Relaxed structures: LaB6

Hydrostatic pressure was applied to LaB6. The atoms and the lattice relaxed at each pressure.

LaB6 (Pm-3m), at 7.5 GPa, relaxed in PBEsol (VASP):
{"group": "Pm-3m", "cell": {"a": 4.078}, "sites": [["B", "6f", 0.1991, 0.5, 0.5], ["La", "1a", 0, 0, 0]]}
